Relaxed structures: Mg2Y6Ga3Si

In Mg2Y6Ga3Si, every Mg atom was replaced by Ca, Zn, Cd or In. Each began in the structure of Mg2Y6Ga3Si, and the atoms and the lattice relaxed within its symmetry.

Mg2Y6Ga3Si (I4mm), relaxed in LDA (GPAW):
{"group": "I4mm", "cell": {"a": 4.993, "c": 21.426}, "sites": [["Ga", "2a", 0, 0, 0.4177], ["Ga", "2a", 0, 0, 0.5826], ["Ga", "2a", 0, 0, 0.9157], ["Mg", "2a", 0, 0, 0.2506], ["Mg", "2a", 0, 0, 0.7499], ["Si", "2a", 0, 0, 0.0821], ["Y", "4b", 0, 0.5, 0.0011], ["Y", "4b", 0, 0.5, 0.1593], ["Y", "4b", 0, 0.5, 0.3403]]}

Mg2Y6Ga3Si (I4mm), relaxed in r2SCAN+SOC (our DFT code):
{"group": "I4mm", "cell": {"a": 5.137, "c": 21.784}, "sites": [["Ga", "2a", 0, 0, 0.4173], ["Ga", "2a", 0, 0, 0.5831], ["Ga", "2a", 0, 0, 0.915], ["Mg", "2a", 0, 0, 0.2507], ["Mg", "2a", 0, 0, 0.7499], ["Si", "2a", 0, 0, 0.0826], ["Y", "4b", 0, 0.5, 0.0012], ["Y", "4b", 0, 0.5, 0.1594], ["Y", "4b", 0, 0.5, 0.3401]]}

Mg2Y6Ga3Si (I4mm), relaxed in HSE12+SOC (our DFT code):
{"group": "I4mm", "cell": {"a": 5.13, "c": 21.731}, "sites": [["Ga", "2a", 0, 0, 0.4162], ["Ga", "2a", 0, 0, 0.5838], ["Ga", "2a", 0, 0, 0.9143], ["Mg", "2a", 0, 0, 0.2508], ["Mg", "2a", 0, 0, 0.7499], ["Si", "2a", 0, 0, 0.0834], ["Y", "4b", 0, 0.5, 0.0014], ["Y", "4b", 0, 0.5, 0.1607], ["Y", "4b", 0, 0.5, 0.3388]]}

Ca2Y6Ga3Si (I4mm), relaxed in PBEsol (our DFT code):
{"group": "I4mm", "cell": {"a": 4.947, "c": 25.801}, "sites": [["Ca", "2a", 0, 0, 0.2503], ["Ca", "2a", 0, 0, 0.7499], ["Ga", "2a", 0, 0, 0.4299], ["Ga", "2a", 0, 0, 0.5703], ["Ga", "2a", 0, 0, 0.9282], ["Si", "2a", 0, 0, 0.0701], ["Y", "4b", 0, 0.5, 0.0011], ["Y", "4b", 0, 0.5, 0.136], ["Y", "4b", 0, 0.5, 0.3636]]}

Ca2Y6Ga3Si (I4mm), relaxed in r2SCAN+SOC (our DFT code):
{"group": "I4mm", "cell": {"a": 4.975, "c": 26.705}, "sites": [["Ca", "2a", 0, 0, 0.2504], ["Ca", "2a", 0, 0, 0.7494], ["Ga", "2a", 0, 0, 0.4302], ["Ga", "2a", 0, 0, 0.5699], ["Ga", "2a", 0, 0, 0.9288], ["Si", "2a", 0, 0, 0.0697], ["Y", "4b", 0, 0.5, 0.0011], ["Y", "4b", 0, 0.5, 0.1344], ["Y", "4b", 0, 0.5, 0.3652]]}

Ca2Y6Ga3Si (I4mm), relaxed in HSE06 (our DFT code):
{"group": "I4mm", "cell": {"a": 4.979, "c": 26.803}, "sites": [["Ca", "2a", 0, 0, 0.2505], ["Ca", "2a", 0, 0, 0.7493], ["Ga", "2a", 0, 0, 0.4304], ["Ga", "2a", 0, 0, 0.5696], ["Ga", "2a", 0, 0, 0.9289], ["Si", "2a", 0, 0, 0.0693], ["Y", "4b", 0, 0.5, 0.0014], ["Y", "4b", 0, 0.5, 0.1338], ["Y", "4b", 0, 0.5, 0.3658]]}

Ca2Y6Ga3Si (I4mm), relaxed in HSE12+SOC (our DFT code):
{"group": "I4mm", "cell": {"a": 4.964, "c": 26.937}, "sites": [["Ca", "2a", 0, 0, 0.2505], ["Ca", "2a", 0, 0, 0.7491], ["Ga", "2a", 0, 0, 0.4304], ["Ga", "2a", 0, 0, 0.5694], ["Ga", "2a", 0, 0, 0.9291], ["Si", "2a", 0, 0, 0.0692], ["Y", "4b", 0, 0.5, 0.0014], ["Y", "4b", 0, 0.5, 0.1335], ["Y", "4b", 0, 0.5, 0.3662]]}

Zn2Y6Ga3Si (I4mm), relaxed in PBEsol (our DFT code):
{"group": "I4mm", "cell": {"a": 4.944, "c": 21.242}, "sites": [["Ga", "2a", 0, 0, 0.4144], ["Ga", "2a", 0, 0, 0.5855], ["Ga", "2a", 0, 0, 0.9131], ["Si", "2a", 0, 0, 0.085], ["Y", "4b", 0, 0.5, 0.001], ["Y", "4b", 0, 0.5, 0.1673], ["Y", "4b", 0, 0.5, 0.3319], ["Zn", "2a", 0, 0, 0.2518], ["Zn", "2a", 0, 0, 0.7497]]}

Zn2Y6Ga3Si (I4mm), relaxed in r2SCAN+SOC (our DFT code):
{"group": "I4mm", "cell": {"a": 5.01, "c": 21.441}, "sites": [["Ga", "2a", 0, 0, 0.4143], ["Ga", "2a", 0, 0, 0.5856], ["Ga", "2a", 0, 0, 0.9128], ["Si", "2a", 0, 0, 0.0853], ["Y", "4b", 0, 0.5, 0.001], ["Y", "4b", 0, 0.5, 0.1673], ["Y", "4b", 0, 0.5, 0.3319], ["Zn", "2a", 0, 0, 0.2521], ["Zn", "2a", 0, 0, 0.7497]]}

Zn2Y6Ga3Si (I4mm), relaxed in HSE06 (our DFT code):
{"group": "I4mm", "cell": {"a": 5.018, "c": 21.489}, "sites": [["Ga", "2a", 0, 0, 0.4143], ["Ga", "2a", 0, 0, 0.5856], ["Ga", "2a", 0, 0, 0.9128], ["Si", "2a", 0, 0, 0.0853], ["Y", "4b", 0, 0.5, 0.0012], ["Y", "4b", 0, 0.5, 0.1668], ["Y", "4b", 0, 0.5, 0.3322], ["Zn", "2a", 0, 0, 0.2521], ["Zn", "2a", 0, 0, 0.7496]]}

Zn2Y6Ga3Si (I4mm), relaxed in HSE12+SOC (our DFT code):
{"group": "I4mm", "cell": {"a": 5.015, "c": 21.463}, "sites": [["Ga", "2a", 0, 0, 0.4141], ["Ga", "2a", 0, 0, 0.5856], ["Ga", "2a", 0, 0, 0.9127], ["Si", "2a", 0, 0, 0.0853], ["Y", "4b", 0, 0.5, 0.0012], ["Y", "4b", 0, 0.5, 0.1668], ["Y", "4b", 0, 0.5, 0.3322], ["Zn", "2a", 0, 0, 0.2522], ["Zn", "2a", 0, 0, 0.7497]]}

Cd2Y6Ga3Si (I4mm), relaxed in PBEsol (our DFT code):
{"group": "I4mm", "cell": {"a": 4.994, "c": 21.867}, "sites": [["Cd", "2a", 0, 0, 0.2514], ["Cd", "2a", 0, 0, 0.7496], ["Ga", "2a", 0, 0, 0.4183], ["Ga", "2a", 0, 0, 0.5821], ["Ga", "2a", 0, 0, 0.9161], ["Si", "2a", 0, 0, 0.082], ["Y", "4b", 0, 0.5, 0.001], ["Y", "4b", 0, 0.5, 0.1602], ["Y", "4b", 0, 0.5, 0.3391]]}

Cd2Y6Ga3Si (I4mm), relaxed in LDA (GPAW):
{"group": "I4mm", "cell": {"a": 4.929, "c": 21.612}, "sites": [["Cd", "2a", 0, 0, 0.2516], ["Cd", "2a", 0, 0, 0.7497], ["Ga", "2a", 0, 0, 0.4181], ["Ga", "2a", 0, 0, 0.5822], ["Ga", "2a", 0, 0, 0.916], ["Si", "2a", 0, 0, 0.082], ["Y", "4b", 0, 0.5, 0.0008], ["Y", "4b", 0, 0.5, 0.1607], ["Y", "4b", 0, 0.5, 0.3387]]}

Cd2Y6Ga3Si (I4mm), relaxed in r2SCAN+SOC (our DFT code):
{"group": "I4mm", "cell": {"a": 5.08, "c": 21.929}, "sites": [["Cd", "2a", 0, 0, 0.2516], ["Cd", "2a", 0, 0, 0.7496], ["Ga", "2a", 0, 0, 0.4178], ["Ga", "2a", 0, 0, 0.5825], ["Ga", "2a", 0, 0, 0.9155], ["Si", "2a", 0, 0, 0.0824], ["Y", "4b", 0, 0.5, 0.0009], ["Y", "4b", 0, 0.5, 0.1606], ["Y", "4b", 0, 0.5, 0.3387]]}

Cd2Y6Ga3Si (I4mm), relaxed in HSE06 (our DFT code):
{"group": "I4mm", "cell": {"a": 5.091, "c": 21.928}, "sites": [["Cd", "2a", 0, 0, 0.2517], ["Cd", "2a", 0, 0, 0.7496], ["Ga", "2a", 0, 0, 0.4177], ["Ga", "2a", 0, 0, 0.5825], ["Ga", "2a", 0, 0, 0.9154], ["Si", "2a", 0, 0, 0.0824], ["Y", "4b", 0, 0.5, 0.0011], ["Y", "4b", 0, 0.5, 0.1606], ["Y", "4b", 0, 0.5, 0.3386]]}

Cd2Y6Ga3Si (I4mm), relaxed in HSE12+SOC (our DFT code):
{"group": "I4mm", "cell": {"a": 5.091, "c": 21.874}, "sites": [["Cd", "2a", 0, 0, 0.2518], ["Cd", "2a", 0, 0, 0.7496], ["Ga", "2a", 0, 0, 0.4175], ["Ga", "2a", 0, 0, 0.5826], ["Ga", "2a", 0, 0, 0.9152], ["Si", "2a", 0, 0, 0.0825], ["Y", "4b", 0, 0.5, 0.0011], ["Y", "4b", 0, 0.5, 0.1608], ["Y", "4b", 0, 0.5, 0.3384]]}

In2Y6Ga3Si (I4mm), relaxed in PBEsol (our DFT code):
{"group": "I4mm", "cell": {"a": 4.812, "c": 23.74}, "sites": [["Ga", "2a", 0, 0, 0.4202], ["Ga", "2a", 0, 0, 0.5801], ["Ga", "2a", 0, 0, 0.9192], ["In", "2a", 0, 0, 0.2504], ["In", "2a", 0, 0, 0.7496], ["Si", "2a", 0, 0, 0.0803], ["Y", "4b", 0, 0.5, 0.0008], ["Y", "4b", 0, 0.5, 0.158], ["Y", "4b", 0, 0.5, 0.3413]]}

In2Y6Ga3Si (I4mm), relaxed in r2SCAN+SOC (our DFT code):
{"group": "I4mm", "cell": {"a": 4.835, "c": 24.369}, "sites": [["Ga", "2a", 0, 0, 0.42], ["Ga", "2a", 0, 0, 0.5801], ["Ga", "2a", 0, 0, 0.9197], ["In", "2a", 0, 0, 0.2501], ["In", "2a", 0, 0, 0.7495], ["Si", "2a", 0, 0, 0.0803], ["Y", "4b", 0, 0.5, 0.0007], ["Y", "4b", 0, 0.5, 0.1577], ["Y", "4b", 0, 0.5, 0.3418]]}

In2Y6Ga3Si (I4mm), relaxed in TM (VASP):
{"group": "I4mm", "cell": {"a": 4.897, "c": 23.205}, "sites": [["Ga", "2a", 0, 0, 0.4205], ["Ga", "2a", 0, 0, 0.5796], ["Ga", "2a", 0, 0, 0.9196], ["In", "2a", 0, 0, 0.2506], ["In", "2a", 0, 0, 0.7494], ["Si", "2a", 0, 0, 0.0802], ["Y", "4b", 0, 0.5, 0.0009], ["Y", "4b", 0, 0.5, 0.1581], ["Y", "4b", 0, 0.5, 0.3411]]}

In2Y6Ga3Si (I4mm), relaxed in HSE06 (our DFT code):
{"group": "I4mm", "cell": {"a": 4.82, "c": 24.557}, "sites": [["Ga", "2a", 0, 0, 0.4199], ["Ga", "2a", 0, 0, 0.5802], ["Ga", "2a", 0, 0, 0.9199], ["In", "2a", 0, 0, 0.2498], ["In", "2a", 0, 0, 0.7494], ["Si", "2a", 0, 0, 0.0804], ["Y", "4b", 0, 0.5, 0.0009], ["Y", "4b", 0, 0.5, 0.1576], ["Y", "4b", 0, 0.5, 0.3417]]}

In2Y6Ga3Si (I4mm), relaxed in HSE12+SOC (our DFT code):
{"group": "I4mm", "cell": {"a": 4.801, "c": 24.661}, "sites": [["Ga", "2a", 0, 0, 0.4198], ["Ga", "2a", 0, 0, 0.5802], ["Ga", "2a", 0, 0, 0.92], ["In", "2a", 0, 0, 0.2497], ["In", "2a", 0, 0, 0.7495], ["Si", "2a", 0, 0, 0.0805], ["Y", "4b", 0, 0.5, 0.0009], ["Y", "4b", 0, 0.5, 0.1576], ["Y", "4b", 0, 0.5, 0.3417]]}

Zn2Y6Ga3Si (I4mm), held on the lattice of Mg2Y6Ga3Si, relaxed in r2SCAN (our DFT code):
{"group": "I4mm", "cell": {"a": 5.138, "c": 21.776}, "sites": [["Ga", "2a", 0, 0, 0.4143], ["Ga", "2a", 0, 0, 0.5858], ["Ga", "2a", 0, 0, 0.9125], ["Si", "2a", 0, 0, 0.0855], ["Y", "4b", 0, 0.5, 0.0011], ["Y", "4b", 0, 0.5, 0.1668], ["Y", "4b", 0, 0.5, 0.3321], ["Zn", "2a", 0, 0, 0.2525], ["Zn", "2a", 0, 0, 0.7495]]}

Zn2Y6Ga3Si (I4mm), held on the lattice of Mg2Y6Ga3Si, relaxed in PBEsol (our DFT code):
{"group": "I4mm", "cell": {"a": 5.055, "c": 21.702}, "sites": [["Ga", "2a", 0, 0, 0.4145], ["Ga", "2a", 0, 0, 0.5856], ["Ga", "2a", 0, 0, 0.9129], ["Si", "2a", 0, 0, 0.0852], ["Y", "4b", 0, 0.5, 0.0012], ["Y", "4b", 0, 0.5, 0.1669], ["Y", "4b", 0, 0.5, 0.332], ["Zn", "2a", 0, 0, 0.2521], ["Zn", "2a", 0, 0, 0.7495]]}

Zn2Y6Ga3Si (I4mm), held on the lattice of Mg2Y6Ga3Si, relaxed in r2SCAN+SOC (our DFT code):
{"group": "I4mm", "cell": {"a": 5.137, "c": 21.788}, "sites": [["Ga", "2a", 0, 0, 0.4143], ["Ga", "2a", 0, 0, 0.5858], ["Ga", "2a", 0, 0, 0.9125], ["Si", "2a", 0, 0, 0.0855], ["Y", "4b", 0, 0.5, 0.0011], ["Y", "4b", 0, 0.5, 0.1668], ["Y", "4b", 0, 0.5, 0.3321], ["Zn", "2a", 0, 0, 0.2525], ["Zn", "2a", 0, 0, 0.7494]]}

Zn2Y6Ga3Si (I4mm), held on the lattice of Mg2Y6Ga3Si, relaxed in HSE06 (our DFT code):
{"group": "I4mm", "cell": {"a": 5.132, "c": 21.782}, "sites": [["Ga", "2a", 0, 0, 0.4143], ["Ga", "2a", 0, 0, 0.5857], ["Ga", "2a", 0, 0, 0.9126], ["Si", "2a", 0, 0, 0.0854], ["Y", "4b", 0, 0.5, 0.0013], ["Y", "4b", 0, 0.5, 0.1663], ["Y", "4b", 0, 0.5, 0.3325], ["Zn", "2a", 0, 0, 0.2524], ["Zn", "2a", 0, 0, 0.7494]]}

Zn2Y6Ga3Si (I4mm), held on the lattice of Mg2Y6Ga3Si, relaxed in HSE12+SOC (our DFT code):
{"group": "I4mm", "cell": {"a": 5.131, "c": 21.731}, "sites": [["Ga", "2a", 0, 0, 0.4142], ["Ga", "2a", 0, 0, 0.5857], ["Ga", "2a", 0, 0, 0.9125], ["Si", "2a", 0, 0, 0.0855], ["Y", "4b", 0, 0.5, 0.0013], ["Y", "4b", 0, 0.5, 0.1663], ["Y", "4b", 0, 0.5, 0.3325], ["Zn", "2a", 0, 0, 0.2525], ["Zn", "2a", 0, 0, 0.7495]]}
